Relaxed structures from a DFT study of Cl on As's site in InAs (F-43m)

They can include metastable forms and reference structures, such as a clean host or a free molecule. Learned potentials proposed many of the starting structures, and made any amorphous part.

A periodic cell (As26ClIn27, charge +2), relaxed in r2SCAN+rVV10:
54
Lattice="9.1235 0 -9.1235 0 9.1235 -9.1235 9.1235 9.1235 0" pbc="T T T"
Cl 10.663 10.534 -16.765
As 13.715 13.687 -16.684
As 16.729 16.705 -16.705
As 10.622 7.579 -13.691
As 7.599 10.581 -13.686
As 13.711 10.685 -13.677
As 10.713 13.69 -13.67
As 16.732 13.701 -13.689
As 13.698 16.725 -13.689
In 6.091 6.092 -12.169
In 6.091 12.154 -12.172
In 9.152 9.12 -12.139
In 12.174 12.148 -12.117
As 10.605 4.556 -10.676
As 7.607 7.599 -10.656
As 13.688 7.587 -10.65
As 4.572 10.586 -10.669
As 16.717 10.675 -10.671
As 7.608 13.666 -10.657
As 13.699 13.696 -10.652
As 10.688 16.703 -10.663
As 10.652 10.631 -10.631
In 9.139 6.11 -9.132
In 6.122 9.127 -9.12
In 12.17 9.104 -9.133
In 15.165 12.139 -9.129
In 9.123 12.157 -9.136
In 12.155 15.164 -9.115
As 7.591 4.556 -7.67
As 4.574 7.58 -7.651
As 10.646 7.603 -7.613
As 7.625 10.633 -7.611
As 13.664 10.629 -7.616
As 10.647 13.648 -7.613
In 3.055 3.038 -6.084
In 6.092 6.075 -6.087
In 12.173 6.121 -6.097
In 9.126 9.111 -6.092
In 15.178 9.122 -6.114
In 6.142 12.154 -6.089
In 9.149 15.169 -6.107
In 3.192 8.993 -5.955
In 8.959 3.22 -5.908
As 4.577 4.545 -4.574
As 7.614 7.587 -4.577
As 10.642 10.636 -4.597
In 3.068 6.069 -3.054
In 6.089 9.088 -3.051
In 12.149 9.126 -3.091
In 9.131 12.148 -3.094
In 9.121 6.074 -3.046
In 3.215 3.201 -0.166
In 9.006 8.995 -0.142
In 6.097 6.074 -0.024

A periodic cell (As26ClIn27), relaxed in r2SCAN+rVV10:
54
Lattice="9.1235 0 -9.1235 0 9.1235 -9.1235 9.1235 9.1235 0" pbc="T T T"
As 13.659 13.722 -16.652
As 16.709 16.754 -16.664
In 9.495 11.847 -15.542
In 6.104 9.215 -15.116
As 10.534 13.649 -13.767
As 10.576 7.641 -13.667
As 13.662 10.704 -13.673
As 7.68 10.788 -13.75
As 16.715 13.712 -13.667
As 13.688 16.757 -13.67
In 9.043 9.219 -12.165
In 12.091 12.264 -12.183
In 6.064 6.114 -12.134
In 12.119 6.123 -12.142
In 15.184 9.158 -12.143
As 4.558 10.646 -10.659
As 10.627 16.595 -10.747
As 10.565 4.603 -10.622
As 7.588 7.639 -10.632
As 13.663 7.628 -10.624
As 10.639 10.671 -10.65
As 16.719 10.693 -10.619
As 7.544 13.691 -10.615
As 13.702 13.666 -10.637
In 15.182 6.115 -9.085
In 6.061 9.137 -9.101
In 12.162 9.18 -9.105
In 9.105 12.175 -9.136
In 12.16 15.183 -9.131
In 6.131 3.133 -9.031
In 9.046 6.119 -9.05
Cl 2.143 9.899 -8.263
As 4.625 7.504 -7.603
As 10.649 7.631 -7.603
As 7.599 10.647 -7.599
As 13.706 10.67 -7.588
As 10.637 13.671 -7.603
As 7.709 4.52 -7.469
In 3.049 3.049 -6.071
In 9.11 9.115 -6.077
In 6.103 12.174 -6.08
In 9.136 15.192 -6.09
In 6.112 6.014 -6.045
In 12.101 6.12 -6
In 3.221 8.941 -5.95
As 10.634 10.641 -4.567
As 4.516 4.579 -4.52
As 7.562 7.627 -4.548
In 6.082 3.036 -3.064
In 9.047 6.004 -3.104
In 9.127 12.164 -3.059
In 12.135 9.12 -3.031
In 8.991 8.903 -0.206
In 3.151 3.205 -0.116

A periodic cell (As26ClIn27, charge -2), relaxed in r2SCAN+rVV10:
54
Lattice="9.1235 0 -9.1235 0 9.1235 -9.1235 9.1235 9.1235 0" pbc="T T T"
As 13.701 13.687 -16.7
As 16.69 16.73 -16.689
In 9.445 11.333 -15.531
In 12.033 15.099 -15.159
In 18.2 15.207 -15.176
In 15.105 18.154 -15.137
In 11.783 9.604 -15.025
As 10.445 13.492 -13.818
As 10.591 7.598 -13.655
As 7.641 10.524 -13.742
As 16.683 13.695 -13.656
As 13.711 10.681 -13.591
As 13.552 16.643 -13.64
In 12.117 12.261 -12.176
In 9.241 15.229 -12.155
In 9.032 9.031 -12.076
In 2.975 9.118 -12.075
In 15.133 15.188 -12.108
As 4.825 10.638 -10.9
As 10.616 4.551 -10.678
As 10.62 10.625 -10.668
As 16.632 10.674 -10.68
As 7.643 13.712 -10.655
As 13.673 7.572 -10.642
As 7.542 7.513 -10.523
As 13.571 13.754 -10.549
As 10.461 16.897 -10.505
In 6.084 3.135 -9.108
In 2.995 6.289 -9.051
In 12.157 9.135 -9.131
In 9.144 12.173 -9.122
In 6.117 15.22 -9.107
In 9.08 5.976 -9.015
In 5.997 9.107 -9.048
In 8.984 0.474 -8.753
Cl 2.677 10.162 -8.647
As 10.637 7.585 -7.61
As 7.611 10.638 -7.607
As 13.698 10.628 -7.605
As 10.634 13.722 -7.59
As 7.739 4.356 -7.441
As 4.456 7.753 -7.39
In 6.104 6.072 -6.183
In 9.103 9.094 -6.064
In 6.088 12.13 -6.059
In 12.168 12.165 -6.105
As 4.578 4.574 -4.601
As 7.604 7.546 -4.556
As 10.647 10.635 -4.575
In 6.29 3.113 -3.237
In 3.029 6.091 -3.085
In 6.092 9.079 -3.05
In 9.087 12.125 -3.064
In 3.455 3.279 -0.414

A periodic cell (As26ClIn27, charge -4), relaxed in r2SCAN+rVV10:
54
Lattice="9.1235 0 -9.1235 0 9.1235 -9.1235 9.1235 9.1235 0" pbc="T T T"
In 9.275 9.416 -17.613
As 13.651 13.698 -16.692
As 16.671 16.657 -16.634
In 9.874 11.783 -15.922
In 11.433 9.309 -15.302
In 15.023 12.009 -15.168
In 6.09 9.097 -15.098
In 18.097 15.09 -15.091
As 7.918 10.649 -13.971
As 13.401 10.486 -13.761
As 10.413 13.64 -13.769
As 10.516 7.44 -13.566
As 16.596 13.496 -13.613
As 13.63 16.675 -13.633
In 12.06 12.213 -12.263
In 15.15 9.293 -12.173
In 12.108 6.055 -12.09
In 3.032 9.124 -12.065
In 9.009 9.063 -12.147
In 18.163 12.017 -12.05
In 15.129 15.114 -12.103
In 9.231 15.328 -12.083
As 4.968 10.666 -11.035
As 10.571 10.642 -10.658
As 7.599 13.763 -10.654
As 10.584 4.49 -10.585
As 7.535 7.52 -10.576
As 13.656 7.631 -10.636
As 13.585 13.617 -10.581
As 10.55 16.909 -10.455
As 16.744 10.492 -10.445
In 6.154 3.091 -9.064
In 15.179 6.131 -9.074
In 3.026 6.172 -9.089
In 5.975 9.09 -9.093
In 12.147 9.18 -9.114
In 9.079 12.197 -9.123
In 9.051 6.017 -8.989
Cl 2.941 10.32 -8.748
As 10.615 7.632 -7.59
As 7.551 10.632 -7.601
As 10.597 13.701 -7.563
As 4.405 7.732 -7.464
As 13.695 10.645 -7.548
As 7.662 4.485 -7.393
In 6.024 6.153 -6.151
In 3.038 3.07 -6.049
In 12.035 6.045 -6.011
In 9.053 9.107 -6.026
As 4.571 4.604 -4.536
As 7.534 7.617 -4.488
As 10.633 10.63 -4.532
In 6.454 3.11 -3.392
In 3.607 3.355 -0.548

A periodic cell (As26ClIn27, charge -3, atomic moments summing to 0.5 μB), relaxed in r2SCAN+rVV10:
54
Lattice="9.1235 0 -9.1235 0 9.1235 -9.1235 9.1235 9.1235 0" pbc="T T T"
In 15.212 15.213 -18.213
As 13.68 13.667 -16.7
As 16.664 16.708 -16.679
In 9.555 11.398 -15.635
In 15.174 12.103 -15.17
In 12.023 15.087 -15.164
In 11.728 9.526 -15.103
In 18.176 15.206 -15.148
In 15.121 18.161 -15.12
As 7.725 10.545 -13.815
As 10.426 13.492 -13.837
As 10.589 7.562 -13.618
As 13.651 10.635 -13.62
As 16.665 13.66 -13.642
As 13.552 16.636 -13.642
In 12.133 6.077 -12.16
In 12.108 12.253 -12.204
In 9.027 9.032 -12.088
In 2.976 9.111 -12.073
In 18.189 12.103 -12.146
In 9.266 15.232 -12.145
In 15.125 15.174 -12.098
As 4.878 10.638 -10.968
As 10.607 10.636 -10.664
As 7.629 13.733 -10.658
As 10.605 4.53 -10.642
As 13.67 7.592 -10.632
As 16.652 10.639 -10.613
As 7.545 7.509 -10.523
As 13.565 13.725 -10.544
As 10.453 16.913 -10.491
In 6.107 3.139 -9.081
In 2.985 6.281 -9.062
In 5.988 9.11 -9.062
In 12.159 9.159 -9.122
In 9.126 12.19 -9.124
In 9.077 5.974 -8.992
In 9.06 0.413 -8.7
Cl 2.738 10.236 -8.724
As 10.638 7.598 -7.602
As 7.602 10.637 -7.605
As 13.695 10.644 -7.577
As 10.619 13.73 -7.577
As 7.74 4.382 -7.402
As 4.423 7.778 -7.408
In 6.069 6.103 -6.202
In 3.041 3.067 -6.079
In 9.087 9.089 -6.047
As 4.579 4.6 -4.578
As 10.636 10.639 -4.562
As 7.587 7.548 -4.535
In 6.351 3.115 -3.298
In 6.089 9.118 -3.045
In 3.518 3.296 -0.481

A periodic cell (As26ClIn27, charge -1, atomic moments summing to 0.5 μB), relaxed in r2SCAN+rVV10:
54
Lattice="9.1235 0 -9.1235 0 9.1235 -9.1235 9.1235 9.1235 0" pbc="T T T"
As 13.709 13.731 -16.707
As 16.667 16.741 -16.652
In 9.381 11.39 -15.557
In 18.189 15.179 -15.199
In 12.082 9.24 -15.079
In 15.087 18.185 -15.101
As 10.426 13.494 -13.855
As 10.542 7.607 -13.668
As 7.612 10.57 -13.72
As 16.682 13.685 -13.653
As 13.692 10.708 -13.634
As 13.541 16.643 -13.635
In 12.148 6.138 -12.196
In 15.221 9.14 -12.156
In 12.071 12.255 -12.207
In 9.194 15.215 -12.171
In 9.021 9.088 -12.077
In 15.133 15.193 -12.12
In 12.088 18.235 -12.087
As 4.771 10.629 -10.856
As 10.621 4.582 -10.673
As 10.616 10.642 -10.659
As 7.558 7.518 -10.554
As 13.668 7.629 -10.647
As 16.682 10.697 -10.631
As 7.616 13.724 -10.647
As 13.582 13.711 -10.597
As 10.478 16.859 -10.515
In 6.082 3.144 -9.09
In 15.229 6.144 -9.126
In 2.981 6.203 -9.102
In 6.03 9.102 -9.076
In 12.159 9.171 -9.114
In 9.117 12.176 -9.13
In 9.094 6.008 -9.018
In 9.025 0.342 -8.788
Cl 2.666 10.179 -8.483
As 10.64 7.611 -7.609
As 7.6 10.636 -7.613
As 13.698 10.651 -7.584
As 10.623 13.703 -7.597
As 7.746 4.381 -7.456
As 4.539 7.611 -7.482
In 3.038 3.053 -6.091
In 6.148 6.031 -6.111
In 9.11 9.116 -6.07
In 6.09 12.154 -6.093
In 12.025 5.992 -6.048
As 4.551 4.591 -4.576
As 10.643 10.644 -4.566
As 7.601 7.592 -4.548
In 6.229 3.115 -3.191
In 9.106 12.144 -3.052
In 3.44 3.297 -0.383

A periodic cell (As26ClIn27, charge +1, atomic moments summing to 0.6 μB), relaxed in r2SCAN+rVV10:
54
Lattice="9.1235 0 -9.1235 0 9.1235 -9.1235 9.1235 9.1235 0" pbc="T T T"
Cl 10.632 10.531 -16.755
As 13.695 13.68 -16.716
As 16.719 16.7 -16.711
As 10.621 7.584 -13.686
As 7.609 10.613 -13.697
As 13.703 10.672 -13.689
As 10.678 13.681 -13.697
As 16.732 13.68 -13.693
As 13.697 16.718 -13.699
In 6.093 6.085 -12.176
In 9.133 9.128 -12.155
In 12.165 12.16 -12.151
As 10.626 4.561 -10.658
As 7.61 7.596 -10.657
As 13.688 7.586 -10.659
As 4.574 10.616 -10.666
As 16.717 10.668 -10.672
As 7.608 13.667 -10.66
As 13.699 13.68 -10.662
As 10.684 16.694 -10.679
As 10.655 10.632 -10.646
In 9.134 6.101 -9.132
In 6.112 9.131 -9.139
In 12.174 9.111 -9.136
In 9.13 12.155 -9.138
In 15.19 12.157 -9.122
In 12.168 15.169 -9.126
As 4.579 7.587 -7.652
As 7.61 4.559 -7.641
As 10.652 7.602 -7.614
As 7.62 10.633 -7.615
As 13.678 10.632 -7.617
As 10.652 13.655 -7.615
In 3.056 3.037 -6.085
In 6.087 6.076 -6.095
In 12.172 6.099 -6.096
In 9.133 9.117 -6.094
In 15.194 9.128 -6.098
In 6.117 12.161 -6.104
In 9.143 15.175 -6.101
In 9.05 3.116 -6.014
In 3.155 9.007 -5.988
As 4.575 4.553 -4.575
As 7.609 7.591 -4.582
As 10.65 10.634 -4.585
In 6.092 3.034 -3.059
In 3.054 6.067 -3.059
In 9.117 6.065 -3.062
In 6.086 9.1 -3.057
In 12.176 9.127 -3.077
In 9.145 12.159 -3.072
In 3.131 3.116 -0.101
In 9.011 8.987 -0.142
In 6.09 6.068 -0.024

A periodic cell (As26ClIn27, charge +2), relaxed in r2SCAN+rVV10:
54
Lattice="9.1235 0 -9.1235 0 9.1235 -9.1235 9.1235 9.1235 0" pbc="T T T"
Cl 10.719 10.555 -16.817
As 13.676 13.683 -16.69
As 16.712 16.709 -16.704
As 10.597 7.593 -13.692
As 7.576 10.614 -13.678
As 13.692 10.678 -13.683
As 10.703 13.696 -13.661
As 16.713 13.701 -13.694
As 13.683 16.735 -13.703
In 9.118 15.204 -12.156
In 15.198 15.22 -12.181
In 9.136 9.142 -12.143
In 12.162 12.14 -12.119
As 10.59 4.56 -10.663
As 7.594 7.608 -10.669
As 4.547 10.594 -10.661
As 16.703 10.675 -10.674
As 7.59 13.678 -10.651
As 13.697 13.688 -10.657
As 10.691 16.704 -10.656
As 13.668 7.591 -10.649
As 10.635 10.642 -10.625
In 9.116 6.124 -9.136
In 6.104 9.134 -9.131
In 12.151 9.109 -9.13
In 15.156 12.137 -9.123
In 9.101 12.162 -9.13
In 12.153 15.153 -9.114
As 7.566 4.574 -7.66
As 4.561 7.587 -7.657
As 10.621 7.614 -7.612
As 7.597 10.642 -7.609
As 13.648 10.636 -7.614
As 10.633 13.653 -7.611
In 6.059 6.085 -6.081
In 12.149 6.129 -6.103
In 9.099 9.116 -6.092
In 15.171 9.141 -6.116
In 6.107 12.164 -6.094
In 12.153 12.158 -6.081
In 9.131 15.171 -6.105
In 3.185 8.979 -5.952
In 8.891 3.294 -5.852
As 4.547 4.552 -4.57
As 7.601 7.581 -4.568
As 10.617 10.638 -4.592
In 6.072 9.09 -3.052
In 12.14 9.134 -3.096
In 9.113 12.162 -3.093
In 6.052 3.046 -3.031
In 3.035 6.075 -3.047
In 8.962 8.956 -0.182
In 3.163 3.16 -0.142
In 6.061 6.071 -0.015

A periodic cell (As63ClIn64, charge +2), relaxed in r2SCAN+rVV10:
128
Lattice="-12.1647 0 12.1647 0 12.1647 12.1647 -12.1647 12.1647 0" pbc="T T T"
In -6.097 3.048 3.047
In -9.117 6.07 3.048
In -3.057 6.097 3.049
In -6.071 9.112 3.053
In -0.189 3.234 3.231
In -8.971 12.018 3.189
As -4.562 4.559 4.559
As -7.603 7.599 4.561
As -10.676 10.633 4.573
As -13.698 13.644 4.577
In -3.056 3.049 6.097
In -6.079 6.082 6.084
In -0.009 6.099 6.099
In -15.204 9.129 6.081
In -9.11 9.112 6.093
In -3.045 9.116 6.085
In -12.149 12.173 6.126
In -6.069 12.152 6.094
In -9.123 15.2 6.133
As -7.604 4.559 7.6
As -10.653 7.605 7.599
As -4.562 7.599 7.602
As -13.686 10.645 7.605
As -7.601 10.643 7.606
As -16.726 13.673 7.603
As -10.64 13.687 7.632
As -13.684 16.724 7.604
In -6.068 3.051 9.108
In -15.21 6.089 9.12
In -9.113 6.096 9.107
In -3.044 6.083 9.12
In -18.249 9.13 9.125
In -12.161 9.13 9.126
In -6.078 9.117 9.119
In -0.013 9.113 9.112
In -15.198 12.168 9.13
In -9.114 12.155 9.138
In -3.052 12.151 9.111
In -12.172 15.214 9.138
In -6.086 15.204 9.128
In -9.126 18.245 9.133
As -10.687 4.575 10.627
As -13.691 7.611 10.638
As -7.603 7.602 10.644
As -16.724 10.645 10.642
As -10.645 10.646 10.646
As -4.564 10.643 10.643
As -19.753 13.645 10.628
As -13.682 13.684 10.648
As -7.604 13.688 10.646
As -16.726 16.725 10.645
As -10.642 16.725 10.647
As -13.685 19.765 10.643
In -8.947 3.218 11.987
In -0.14 12.024 12.018
In -12.158 6.13 12.168
In -6.066 6.097 12.155
In -15.203 9.131 12.167
In -9.116 9.135 12.157
In -3.05 9.114 12.152
In -18.204 12.174 12.176
In -12.161 12.168 12.168
In -6.097 12.155 12.155
In -15.194 15.213 12.158
In -9.127 15.202 12.168
In -3.089 15.198 12.165
In -12.173 18.235 12.157
In -6.091 18.244 12.167
In -9.133 21.249 12.173
As -13.702 4.576 13.639
As -19.754 10.631 13.649
As -16.73 7.605 13.675
As -10.644 7.628 13.685
As -13.683 10.646 13.683
As -7.604 10.645 13.687
Cl -22.797 13.606 13.668
As -16.7 13.688 13.689
As -10.644 13.685 13.685
As -4.589 13.686 13.682
As -19.752 16.74 13.729
As -13.683 16.725 13.687
As -7.606 16.725 13.682
As -10.645 19.742 13.685
As -16.722 19.77 13.694
As -13.693 22.799 13.718
In -9.127 6.132 15.2
In -12.173 9.136 15.213
In -6.084 9.131 15.203
In -15.193 12.157 15.213
In -9.127 12.167 15.201
In -3.083 12.172 15.191
In -18.199 15.203 15.206
In -12.162 15.203 15.202
In -15.196 18.246 15.203
In -12.156 21.25 15.197
As -13.684 7.602 16.725
As -16.724 10.643 16.726
As -10.643 10.646 16.724
As -19.754 13.726 16.74
As -13.685 13.689 16.724
As -7.606 13.683 16.723
As -22.762 16.742 16.745
As -16.72 16.738 16.734
As -10.647 16.725 16.723
As -19.761 19.776 16.733
As -13.687 19.77 16.729
As -16.727 22.81 16.728
In -9.127 9.132 18.244
In -12.174 12.157 18.232
In -6.089 12.168 18.239
In -15.202 15.204 18.242
In -9.119 15.212 18.232
In -12.162 18.245 18.238
In -18.243 18.255 18.251
As -10.649 13.687 19.74
As -13.686 10.643 19.763
As -16.725 13.694 19.768
As -19.76 16.737 19.775
As -13.693 16.738 19.761
As -22.798 19.77 19.772
As -16.726 19.779 19.768
As -19.766 22.81 19.765
In -9.137 12.173 21.243
In -12.166 15.202 21.24
As -13.697 13.724 22.796
As -16.732 16.736 22.802
As -19.765 19.769 22.807
As -22.773 22.796 22.795

A periodic cell (As26ClIn27, charge +2), relaxed in HSE06:
54
Lattice="9.1235 0 -9.1235 0 9.1235 -9.1235 9.1235 9.1235 0" pbc="T T T"
Cl 10.661 10.535 -16.762
As 13.714 13.69 -16.689
As 16.728 16.705 -16.704
As 10.621 7.579 -13.687
As 7.598 10.591 -13.682
As 13.71 10.676 -13.677
As 10.702 13.69 -13.67
As 16.732 13.695 -13.689
As 13.698 16.724 -13.692
In 6.09 6.088 -12.171
In 9.149 9.122 -12.14
In 12.173 12.148 -12.126
As 10.608 4.563 -10.676
As 7.609 7.598 -10.657
As 4.58 10.591 -10.67
As 16.719 10.672 -10.669
As 7.612 13.665 -10.654
As 13.699 13.691 -10.653
As 10.686 16.703 -10.664
As 13.686 7.59 -10.648
As 10.654 10.634 -10.637
In 9.137 6.109 -9.13
In 6.123 9.123 -9.121
In 12.168 9.109 -9.131
In 15.171 12.142 -9.129
In 9.128 12.153 -9.133
In 12.159 15.164 -9.12
As 7.589 4.562 -7.661
As 4.578 7.579 -7.649
As 10.65 7.6 -7.612
As 7.622 10.634 -7.609
As 13.673 10.632 -7.616
As 10.65 13.656 -7.614
In 6.087 6.074 -6.081
In 12.171 6.115 -6.095
In 9.13 9.111 -6.095
In 15.181 9.124 -6.109
In 6.134 12.152 -6.09
In 12.173 12.156 -6.09
In 9.146 15.167 -6.104
In 8.939 3.235 -5.893
In 3.202 8.972 -5.943
As 4.57 4.542 -4.577
As 7.615 7.59 -4.579
As 10.644 10.634 -4.59
In 6.09 3.037 -3.051
In 3.067 6.071 -3.056
In 6.091 9.087 -3.05
In 12.155 9.124 -3.088
In 9.132 12.149 -3.091
In 9.116 6.075 -3.046
In 3.23 3.215 -0.188
In 8.993 8.978 -0.153
In 6.097 6.074 -0.026

A periodic cell (As26ClIn27, charge +1, net moment 1 μB), relaxed in HSE06:
54
Lattice="9.1235 0 -9.1235 0 9.1235 -9.1235 9.1235 9.1235 0" pbc="T T T"
Cl 10.633 10.512 -16.754
As 13.699 13.686 -16.72
As 16.719 16.699 -16.71
As 10.622 7.583 -13.686
As 7.606 10.617 -13.692
As 13.704 10.669 -13.687
As 10.673 13.685 -13.693
As 16.731 13.679 -13.694
As 13.696 16.717 -13.698
In 6.093 6.083 -12.176
In 9.132 9.127 -12.156
In 12.163 12.16 -12.154
As 10.632 4.566 -10.664
As 7.612 7.596 -10.658
As 13.689 7.591 -10.657
As 4.577 10.618 -10.666
As 16.718 10.665 -10.674
As 7.61 13.669 -10.661
As 13.699 13.679 -10.661
As 10.683 16.7 -10.676
As 10.654 10.634 -10.648
In 9.135 6.098 -9.133
In 6.112 9.129 -9.139
In 12.174 9.113 -9.136
In 9.129 12.157 -9.139
In 15.194 12.159 -9.123
In 12.167 15.171 -9.13
As 4.58 7.585 -7.651
As 7.604 4.565 -7.637
As 10.652 7.601 -7.615
As 7.62 10.635 -7.615
As 13.684 10.634 -7.618
As 10.653 13.66 -7.616
In 6.083 6.075 -6.092
In 12.171 6.096 -6.097
In 9.133 9.115 -6.094
In 15.195 9.128 -6.095
In 6.114 12.161 -6.105
In 12.178 12.157 -6.09
In 9.141 15.172 -6.1
In 9.036 3.124 -6.004
In 3.172 8.987 -5.973
As 4.57 4.551 -4.577
As 7.611 7.592 -4.581
As 10.65 10.634 -4.582
In 6.089 3.034 -3.059
In 3.057 6.072 -3.061
In 9.119 6.07 -3.056
In 6.087 9.098 -3.058
In 12.176 9.126 -3.076
In 9.144 12.16 -3.073
In 8.995 8.971 -0.153
In 3.142 3.124 -0.11
In 6.092 6.07 -0.026

A periodic cell (As26ClIn27), relaxed in HSE06:
54
Lattice="9.1235 0 -9.1235 0 9.1235 -9.1235 9.1235 9.1235 0" pbc="T T T"
As 13.66 13.725 -16.656
As 16.702 16.753 -16.666
In 9.492 11.859 -15.544
In 6.106 9.221 -15.119
As 7.684 10.793 -13.754
As 10.532 13.647 -13.764
As 10.579 7.637 -13.66
As 13.66 10.7 -13.669
As 16.714 13.709 -13.669
As 13.691 16.754 -13.681
In 9.044 9.222 -12.17
In 12.089 12.261 -12.186
In 6.065 6.112 -12.136
In 12.128 6.117 -12.145
In 15.186 9.153 -12.147
As 4.553 10.647 -10.651
As 10.639 10.672 -10.651
As 10.628 16.614 -10.734
As 10.571 4.606 -10.623
As 7.599 7.634 -10.636
As 13.662 7.63 -10.623
As 16.713 10.691 -10.621
As 7.548 13.691 -10.624
As 13.7 13.662 -10.639
In 15.184 6.112 -9.092
In 6.067 9.133 -9.107
In 12.156 9.177 -9.103
In 9.105 12.177 -9.137
In 12.161 15.182 -9.131
In 6.128 3.131 -9.031
In 9.048 6.111 -9.047
Cl 2.138 9.898 -8.255
As 4.618 7.516 -7.604
As 10.644 7.627 -7.598
As 7.598 10.65 -7.599
As 13.703 10.671 -7.589
As 10.637 13.672 -7.602
As 7.702 4.521 -7.47
In 3.049 3.05 -6.069
In 6.111 6.019 -6.054
In 9.108 9.118 -6.074
In 6.097 12.173 -6.08
In 9.134 15.195 -6.089
In 12.097 6.112 -6.001
In 3.212 8.943 -5.948
As 10.635 10.644 -4.565
As 4.528 4.576 -4.522
As 7.568 7.619 -4.548
In 6.085 3.026 -3.063
In 9.063 6.01 -3.097
In 9.126 12.166 -3.054
In 12.141 9.12 -3.036
In 8.989 8.916 -0.193
In 3.144 3.202 -0.109

A periodic cell (As26ClIn27, charge -2), relaxed in HSE06:
54
Lattice="9.1235 0 -9.1235 0 9.1235 -9.1235 9.1235 9.1235 0" pbc="T T T"
As 13.697 13.694 -16.705
As 16.692 16.724 -16.693
In 9.435 11.334 -15.522
In 18.199 15.204 -15.174
In 12.034 15.095 -15.148
In 15.115 18.157 -15.142
In 11.775 9.609 -15.018
As 10.439 13.494 -13.817
As 10.597 7.593 -13.658
As 7.64 10.531 -13.737
As 16.68 13.691 -13.653
As 13.709 10.683 -13.589
As 13.565 16.648 -13.647
In 12.115 12.266 -12.184
In 9.254 15.232 -12.159
In 9.044 9.035 -12.085
In 15.133 15.188 -12.106
In 12.095 18.225 -12.078
As 4.812 10.625 -10.889
As 10.62 4.557 -10.673
As 10.625 10.632 -10.668
As 16.628 10.677 -10.678
As 7.651 13.718 -10.667
As 13.673 7.579 -10.641
As 13.578 13.741 -10.553
As 7.554 7.519 -10.536
As 10.459 16.896 -10.495
In 6.091 3.138 -9.099
In 3.002 6.285 -9.062
In 12.151 9.133 -9.122
In 9.141 12.176 -9.122
In 6.117 15.217 -9.112
In 9.073 5.974 -9.014
In 5.999 9.092 -9.047
In 8.974 0.476 -8.748
Cl 2.669 10.171 -8.643
As 10.636 7.572 -7.604
As 7.607 10.636 -7.608
As 13.697 10.633 -7.6
As 10.636 13.73 -7.597
As 7.743 4.357 -7.433
As 4.444 7.753 -7.394
In 6.106 6.08 -6.2
In 9.104 9.093 -6.066
In 6.083 12.133 -6.061
In 12.163 12.172 -6.103
As 4.589 4.582 -4.611
As 7.609 7.538 -4.56
As 10.647 10.632 -4.571
In 6.277 3.106 -3.227
In 3.033 6.088 -3.085
In 6.097 9.079 -3.057
In 9.087 12.128 -3.058
In 3.449 3.269 -0.408

A periodic cell (As26ClIn27, charge -4), relaxed in HSE06:
54
Lattice="9.1235 0 -9.1235 0 9.1235 -9.1235 9.1235 9.1235 0" pbc="T T T"
In 9.266 9.416 -17.608
As 13.657 13.705 -16.69
As 16.661 16.653 -16.633
In 9.866 11.791 -15.913
In 11.437 9.314 -15.288
In 15.028 12.019 -15.161
In 6.098 9.101 -15.093
In 18.105 15.097 -15.092
As 7.924 10.662 -13.982
As 10.402 13.635 -13.758
As 13.413 10.494 -13.748
As 10.519 7.441 -13.555
As 16.601 13.513 -13.613
As 13.634 16.672 -13.647
In 12.061 12.22 -12.266
In 9.001 9.07 -12.158
In 15.156 9.289 -12.174
In 12.121 6.047 -12.1
In 3.032 9.111 -12.071
In 15.125 15.117 -12.1
In 9.242 15.334 -12.089
In 18.158 12.023 -12.049
As 4.942 10.671 -11.015
As 10.576 10.639 -10.666
As 7.615 13.759 -10.671
As 10.582 4.503 -10.591
As 7.548 7.521 -10.582
As 13.659 7.632 -10.637
As 13.584 13.615 -10.58
As 10.549 16.912 -10.453
As 16.738 10.499 -10.449
In 6.155 3.097 -9.064
In 15.187 6.121 -9.084
In 3.03 6.179 -9.095
In 5.977 9.083 -9.097
In 12.142 9.172 -9.108
In 9.083 12.19 -9.124
In 9.038 6.004 -8.984
Cl 2.927 10.324 -8.74
As 10.611 7.618 -7.586
As 7.548 10.63 -7.6
As 13.702 10.643 -7.552
As 10.602 13.705 -7.569
As 4.399 7.741 -7.467
As 7.655 4.476 -7.383
In 6.029 6.161 -6.171
In 3.038 3.064 -6.052
In 12.029 6.028 -6.002
In 9.053 9.103 -6.027
As 4.59 4.601 -4.556
As 7.534 7.609 -4.492
As 10.631 10.628 -4.528
In 6.447 3.092 -3.386
In 3.581 3.35 -0.525

A periodic cell (As26ClIn27, charge -3, net moment 1 μB), relaxed in HSE06:
54
Lattice="9.1235 0 -9.1235 0 9.1235 -9.1235 9.1235 9.1235 0" pbc="T T T"
In 15.215 15.21 -18.221
As 13.682 13.677 -16.701
As 16.662 16.7 -16.678
In 9.556 11.402 -15.633
In 15.168 12.104 -15.167
In 12.026 15.086 -15.152
In 11.722 9.516 -15.102
In 18.175 15.202 -15.145
In 15.131 18.167 -15.122
As 7.727 10.555 -13.814
As 10.42 13.501 -13.829
As 10.59 7.555 -13.613
As 13.645 10.633 -13.618
As 16.663 13.657 -13.639
As 13.564 16.643 -13.647
In 12.141 6.071 -12.164
In 12.105 12.258 -12.21
In 9.032 9.038 -12.097
In 2.978 9.105 -12.076
In 18.189 12.105 -12.14
In 9.273 15.241 -12.148
In 15.125 15.174 -12.097
As 4.862 10.637 -10.952
As 10.613 10.638 -10.665
As 7.64 13.734 -10.668
As 10.608 4.539 -10.642
As 13.67 7.596 -10.633
As 16.649 10.639 -10.606
As 7.553 7.516 -10.536
As 13.57 13.717 -10.549
As 10.464 16.909 -10.487
In 6.11 3.144 -9.076
In 2.992 6.274 -9.067
In 5.992 9.103 -9.066
In 12.151 9.151 -9.114
In 9.125 12.187 -9.124
In 9.065 5.971 -8.994
In 9.057 0.405 -8.693
Cl 2.734 10.248 -8.72
As 10.632 7.585 -7.596
As 7.597 10.637 -7.602
As 13.697 10.644 -7.579
As 10.62 13.732 -7.581
As 7.733 4.388 -7.397
As 4.42 7.777 -7.418
In 6.071 6.11 -6.214
In 3.039 3.065 -6.081
In 9.087 9.089 -6.049
As 4.589 4.6 -4.591
As 10.635 10.639 -4.56
As 7.588 7.545 -4.541
In 6.341 3.106 -3.289
In 6.092 9.122 -3.049
In 3.506 3.294 -0.467
